Mg3Hf2TiZr3Pd3 (Cmm2)

Mg3Hf2TiZr3Pd3 was built from MgHfZrPd (P4mm) by replacing 33.3% of the Hf by Ti in an ordered pattern.

The geometry is from r2SCAN (500 eV cutoff) under symmetry constraints. Values from the hybrid HSE06 and PBEsol follow a separate relaxation.

Computing times, on virtual CPUs of a shared AMD EPYC server
Method | k-points | One run
r2SCAN | 7×7×4 | 2.7 min on 1 CPU
PBEsol | 7×7×4 | 1.9 min on 1 CPU
r2SCAN+SOC | 7×7×4 | 2.3 min on 4 CPUs
HSE06 | 7×7×4 | 86 s on 12 CPUs
One run is the wall time to compute the 12-atom cell from scratch, at fixed geometry with those k-points, plus any analysis of its bands, orbitals and charges, which differs between methods.

HSE06 tends to make a metal's bands too wide and its moments too large, so a GGA is often nearer to measurement. The density of states is a broadened average over interpolated bands, and can be 20% or more from the value at the Fermi level itself.

data_Mg3Hf2TiZr3Pd3
_symmetry_space_group_name_H-M 'Cmm2'
_symmetry_Int_Tables_number 35
_cell_length_a 4.578
_cell_length_b 13.737
_cell_length_c 7.438
_cell_angle_alpha 90
_cell_angle_beta 90
_cell_angle_gamma 90
loop_
_atom_site_label
_atom_site_fract_x
_atom_site_fract_y
_atom_site_fract_z
Mg1 0 0 0.0056
Mg2 0 0.3327 0
Zr1 0 0.5 0.6961
Zr2 0 0.1649 0.6975
Pd1 0 0.5 0.2169
Pd2 0 0.1641 0.2145
Ti1 0 0 0.4296
Hf1 0 0.3344 0.4234

Formation energy (eV/atom): r2SCAN gives −0.392, HSE06 gives −0.449, PBEsol gives −0.380
Volume per atom (Å³): r2SCAN gives 19.49, HSE06 gives 19.52, PBEsol gives 19.02
Bulk modulus (GPa): PBEsol gives 95
Density of states within 0.4 eV of E_F (states/eV per atom): r2SCAN gives 0.57, HSE06 gives 0.46, PBEsol gives 0.62
Shear modulus (GPa): PBEsol gives 43
Debye temperature from elasticity (K): PBEsol gives 294

It has no band gap in r2SCAN. It has none in HSE06 either.

At 0 K, r2SCAN finds no imaginary vibration at the zone centre. Its r2SCAN energy of mixing from MgHfZrPd and MgTiZrPd in the P4mm structure is +7 meV/atom.